Relaxed structures: Ge2Al2Te5

In Ge2Al2Te5, every Te atom was replaced by S or Se. Each began in the structure of Ge2Al2Te5, and the atoms and the lattice relaxed within its symmetry.

Ge2Al2Te5 (P-3m1), relaxed in LDA (CP2K):
{"group": "P-3m1", "cell": {"a": 4.043, "c": 16.518}, "sites": [["Al", "2c", 0, 0, 0.3209], ["Ge", "2d", "1/3", "2/3", 0.8948], ["Te", "1a", 0, 0, 0], ["Te", "2d", "1/3", "2/3", 0.2105], ["Te", "2d", "1/3", "2/3", 0.5975]]}

Ge2Al2S5 (P-3m1), relaxed in LDA (CP2K):
{"group": "P-3m1", "cell": {"a": 3.56, "c": 14.772}, "sites": [["Al", "2c", 0, 0, 0.3257], ["Ge", "2d", "1/3", "2/3", 0.8925], ["S", "1a", 0, 0, 0], ["S", "2d", "1/3", "2/3", 0.217], ["S", "2d", "1/3", "2/3", 0.6015]]}

Ge2Al2Se5 (P-3m1), relaxed in rev-vdW-DF2 (Quantum ESPRESSO):
{"group": "P-3m1", "cell": {"a": 3.801, "c": 15.81}, "sites": [["Al", "2c", 0, 0, 0.3225], ["Ge", "2d", "1/3", "2/3", 0.8939], ["Se", "1a", 0, 0, 0], ["Se", "2d", "1/3", "2/3", 0.2143], ["Se", "2d", "1/3", "2/3", 0.6023]]}

Ge2Al2Se5 (P-3m1), relaxed in LDA (CP2K):
{"group": "P-3m1", "cell": {"a": 3.746, "c": 15.514}, "sites": [["Al", "2c", 0, 0, 0.323], ["Ge", "2d", "1/3", "2/3", 0.8938], ["Se", "1a", 0, 0, 0], ["Se", "2d", "1/3", "2/3", 0.2143], ["Se", "2d", "1/3", "2/3", 0.6005]]}
